Relaxed structures: Ge2Sb4SeTe7

In Ge2Sb4SeTe7, one Sb atom in 8 (site 3 of 4) was replaced by Hg, Pb or Bi. All runs used one cell of 28 atoms, in which the atoms and the lattice relaxed.

Hg substituting for Sb (site 3 of 4) in Ge2Sb4SeTe7 (Pm), 1 in 8, relaxed in r2SCAN+rVV10:
28
Lattice="0 8.3947 0 -7.276 -4.1974 -0.0003 4.8518 0 13.8723" pbc="T T T"
Sb -3.634 2.099 0.184
Te -6.069 -2.099 1.848
Te -2.371 -0.073 1.875
Te -6.118 2.099 1.874
Te -2.371 4.27 1.875
Sb -4.825 -0.002 3.827
Sb -4.825 4.2 3.827
Sb -1.307 2.099 3.92
Hg -1.363 6.296 4.777
Se -3.902 -2.099 5.388
Se -3.634 2.099 5.373
Te 0.066 0.123 5.6
Te 0.066 4.074 5.6
Te -2.408 -0.012 8.406
Te -2.408 4.209 8.406
Te 1.235 6.296 8.412
Te 1.254 2.099 8.502
Ge 2.473 -0.02 9.825
Ge -1.213 2.099 9.836
Ge 2.473 4.217 9.825
Ge -1.193 -2.099 9.894
Te 3.637 6.296 11.942
Te 0.037 0.033 12.008
Te 3.611 2.099 11.986
Te 0.037 4.164 12.008
Sb -2.401 -0.008 13.656
Sb -2.401 4.206 13.656
Sb 1.189 6.296 13.751

Hg substituting for Sb (site 3 of 4) in Ge2Sb4SeTe7 (Pm), 1 in 8, relaxed in rVV10:
28
Lattice="0 8.5955 0 -7.462 -4.2978 0.0241 4.9294 0 13.8244" pbc="T T T"
Sb -3.748 2.149 0.132
Te -6.218 -2.149 1.941
Te -2.439 -0.063 1.919
Te -6.229 2.149 1.929
Te -2.439 4.361 1.919
Sb -4.951 -0.029 4.008
Sb -1.331 2.149 4.036
Sb -4.951 4.326 4.008
Hg -1.373 6.447 4.31
Se -3.905 -2.149 5.524
Se -3.72 2.149 5.537
Te 0.015 0.042 5.663
Te 0.015 4.256 5.663
Te -2.527 -0.01 8.278
Te 1.233 2.149 8.348
Te -2.527 4.308 8.278
Te 1.229 6.447 8.3
Ge 2.494 -0.01 9.724
Ge -1.287 2.149 9.731
Ge 2.494 4.308 9.724
Ge -1.276 -2.149 9.773
Te 3.672 2.149 11.948
Te 3.681 6.447 11.919
Te -0.027 0.024 11.978
Te -0.027 4.273 11.978
Sb -2.516 -0.002 13.7
Sb -2.516 4.3 13.7
Sb 1.183 6.447 13.762

Pb substituting for Sb (site 3 of 4) in Ge2Sb4SeTe7 (Pm), 1 in 8, relaxed in r2SCAN+rVV10:
28
Lattice="0 8.4007 0 -7.2881 -4.2003 -0.0129 4.8827 0 13.9409" pbc="T T T"
Te -2.439 0.039 1.817
Te -6.046 2.1 1.834
Te -2.439 4.161 1.817
Te -6.08 -2.1 1.934
Pb -1.273 6.301 3.941
Sb -4.847 -0.05 3.971
Sb -4.847 4.25 3.971
Sb -1.269 2.1 4.095
Se -3.783 -2.1 5.457
Se -3.638 2.1 5.458
Te 0.039 0.047 5.721
Te 0.039 4.154 5.721
Te -2.403 0.003 8.469
Te 1.273 2.1 8.52
Te -2.403 4.197 8.469
Te 1.276 6.301 8.488
Ge -1.183 -2.1 9.889
Ge 2.481 0.007 9.904
Ge -1.178 2.1 9.908
Ge 2.481 4.194 9.904
Te 3.675 2.1 12.048
Te 0.028 -0.012 12.053
Te 0.028 4.212 12.053
Te 3.658 6.301 12.078
Sb -2.397 0.011 13.795
Sb 1.223 2.1 13.844
Sb -2.397 4.189 13.795
Sb 1.222 -2.1 13.906

Pb substituting for Sb (site 3 of 4) in Ge2Sb4SeTe7 (Pm), 1 in 8, relaxed in rVV10:
28
Lattice="0 8.6097 0 -7.4707 -4.3048 -0.007 4.9935 0 14.0032" pbc="T T T"
Te -2.501 0.04 1.844
Te -2.501 4.265 1.844
Te -6.191 2.152 1.886
Te -6.224 -2.152 1.983
Pb -1.316 6.457 4.003
Sb -4.961 -0.046 4.075
Sb -4.961 4.351 4.075
Sb -1.301 2.152 4.15
Se -3.859 -2.152 5.582
Se -3.725 2.152 5.576
Te 0.034 0.041 5.797
Te 0.034 4.264 5.797
Te -2.482 0.003 8.407
Te -2.482 4.301 8.407
Te 1.298 6.457 8.435
Te 1.295 2.152 8.48
Ge -1.228 -2.152 9.852
Ge 2.535 0.004 9.878
Ge -1.227 2.152 9.872
Ge 2.535 4.3 9.878
Te 0.012 -0.012 12.107
Te 3.759 2.152 12.109
Te 0.012 4.317 12.107
Te 3.745 6.457 12.14
Sb -2.471 0.009 13.89
Sb 1.24 2.152 13.917
Sb -2.471 4.296 13.89
Sb 1.24 -2.152 13.963

Bi substituting for Sb (site 3 of 4) in Ge2Sb4SeTe7 (Pm), 1 in 8, relaxed in r2SCAN+rVV10:
28
Lattice="0 8.4434 0 -7.2955 -4.2217 0.0032 4.8583 0 13.9758" pbc="T T T"
Te -2.443 0.029 1.865
Te -6.058 2.111 1.911
Te -2.443 4.193 1.865
Te -6.083 -2.111 1.952
Bi -1.245 6.333 3.904
Sb -4.833 -0.03 3.956
Sb -1.27 2.111 4.027
Sb -4.833 4.252 3.956
Se -3.72 -2.111 5.429
Se -3.639 2.111 5.426
Te 0.027 0.038 5.685
Te 0.027 4.184 5.685
Te -2.458 0.003 8.534
Te -2.458 4.219 8.534
Te 1.238 2.111 8.589
Te 1.245 6.333 8.554
Ge -1.222 -2.111 9.902
Ge -1.228 2.111 9.946
Ge 2.438 0 9.978
Ge 2.438 4.222 9.978
Te -0.014 -0.019 12.117
Te 3.666 2.111 12.114
Te -0.014 4.241 12.117
Te 3.638 6.333 12.152
Sb 1.209 2.111 13.763
Sb -2.435 0.014 13.892
Sb -2.435 4.207 13.892
Sb 1.204 6.333 13.941

Bi substituting for Sb (site 3 of 4) in Ge2Sb4SeTe7 (Pm), 1 in 8, relaxed in rVV10:
28
Lattice="0 8.6678 0 -7.486 -4.3339 0.0038 4.984 0 13.9197" pbc="T T T"
Te -2.509 0.026 1.885
Te -2.509 4.307 1.885
Te -6.238 -2.167 1.989
Te -6.217 2.167 1.951
Sb -4.951 -0.025 4.046
Sb -4.951 4.358 4.046
Bi -1.289 6.501 3.963
Sb -1.307 2.167 4.083
Se -3.801 -2.167 5.539
Se -3.734 2.167 5.538
Te 0.02 0.031 5.751
Te 0.02 4.302 5.751
Te -2.529 0.002 8.353
Te 1.274 2.167 8.431
Te -2.529 4.332 8.353
Te 1.278 6.501 8.384
Ge -1.26 -2.167 9.755
Ge 2.506 -0.003 9.836
Ge -1.267 2.167 9.8
Ge 2.506 4.337 9.836
Te -0.019 -0.018 12.057
Te 3.761 2.167 12.063
Te -0.019 4.351 12.057
Te 3.738 6.501 12.098
Sb 1.239 2.167 13.723
Sb -2.498 0.012 13.858
Sb -2.498 4.322 13.858
Sb 1.236 6.501 13.885
